Relaxed structures: NbPt2Se6

Shear strain was applied to NbPt2Se6 between [1-100] and [0001]. The strain is the decrease of the right angle between them, in hundredths of a radian. Only the atoms relaxed in the strained cells.

NbPt2Se6 (P-3m1), +1.8% shear strain between [1-100] and [0001], relaxed in rev-vdW-DF2 (VASP):
{"group": "C2/m", "cell": {"a": 6.37, "b": 3.678, "c": 16.6, "beta": 91.03}, "sites": [["Nb", "2a", 0, 0, 0], ["Pt", "4i", 0.0022, 0, 0.6578], ["Se", "4i", 0.168, 0.5, 0.4232], ["Se", "4i", 0.1707, 0.5, 0.0955], ["Se", "4i", 0.1724, 0.5, 0.7395]]}

NbPt2Se6 (P-3m1), +3.6% shear strain between [1-100] and [0001], relaxed in rev-vdW-DF2 (VASP):
{"group": "C2/m", "cell": {"a": 6.371, "b": 3.678, "c": 16.602, "beta": 92.06}, "sites": [["Nb", "2a", 0, 0, 0], ["Pt", "4i", 0.0054, 0, 0.6575], ["Se", "4i", 0.1684, 0.5, 0.4234], ["Se", "4i", 0.1748, 0.5, 0.0955], ["Se", "4i", 0.1792, 0.5, 0.7392]]}

NbPt2Se6 (P-3m1), +5.4% shear strain between [1-100] and [0001], relaxed in rev-vdW-DF2 (VASP):
{"group": "C2/m", "cell": {"a": 6.372, "b": 3.678, "c": 16.605, "beta": 93.09}, "sites": [["Nb", "2a", 0, 0, 0], ["Pt", "4i", 0.0105, 0, 0.6569], ["Se", "4i", 0.1669, 0.5, 0.4239], ["Se", "4i", 0.179, 0.5, 0.0954], ["Se", "4i", 0.1879, 0.5, 0.7386]]}
